Relaxed structures: Sn2SSe3

In a sheet of Sn2SSe3, every Sn atom was replaced by Ge or Hf. Each began in the structure of Sn2SSe3, and the atoms and the in-plane lattice relaxed within its symmetry.

A sheet of Ge2SSe3, held on the lattice of Sn2SSe3, relaxed in PBEsol (VASP):
6
Lattice="6.5139 0 0 0 3.7665 0 0 0 16.2152" pbc="T T F"
Se 4.345 0 6.674
Se 1.089 1.883 6.659
Ge 0.031 0 8.122
Ge 3.234 1.883 8.099
S 2.153 0 9.405
Se 5.433 1.883 9.567
